Relaxed structures: CaSi2O5

In CaSi2O5, every Si atom was replaced by Sn or Pb. Each began in the structure of CaSi2O5, and the atoms and the lattice relaxed within its symmetry.

CaSi2O5 (C2/c), relaxed in PBEsol+D3 (SIESTA):
{"group": "C2/c", "cell": {"a": 6.296, "b": 8.396, "c": 6.536, "beta": 112.82}, "sites": [["Ca", "4e", 0, 0.3311, 0.75], ["O", "4e", 0, 0.0625, 0.75], ["O", "8f", 0.101, 0.1996, 0.104], ["O", "8f", 0.196, 0.4325, 0.4209], ["Si", "4a", 0, 0, 0], ["Si", "4e", 0, 0.3135, 0.25]]}

CaSn2O5 (C2/c), unstable to distortion according to a learned potential, relaxed in PBEsol+D3 (SIESTA):
{"group": "C2/c", "cell": {"a": 6.809, "b": 9.525, "c": 7.396, "beta": 112.42}, "sites": [["Ca", "4e", 0, 0.3294, 0.75], ["O", "4e", 0, 0.0894, 0.75], ["O", "8f", 0.1253, 0.2016, 0.1035], ["O", "8f", 0.1816, 0.4519, 0.4516], ["Sn", "4a", 0, 0, 0], ["Sn", "4e", 0, 0.3203, 0.25]]}

CaPb2O5 (C2/c), unstable to distortion according to a learned potential, relaxed in PBEsol+D3 (SIESTA):
{"group": "C2/c", "cell": {"a": 7.035, "b": 9.947, "c": 7.6, "beta": 113.31}, "sites": [["Ca", "4e", 0, 0.3307, 0.75], ["O", "4e", 0, 0.1004, 0.75], ["O", "8f", 0.1315, 0.2054, 0.1029], ["O", "8f", 0.1748, 0.4641, 0.4592], ["Pb", "4a", 0, 0, 0], ["Pb", "4e", 0, 0.3252, 0.25]]}
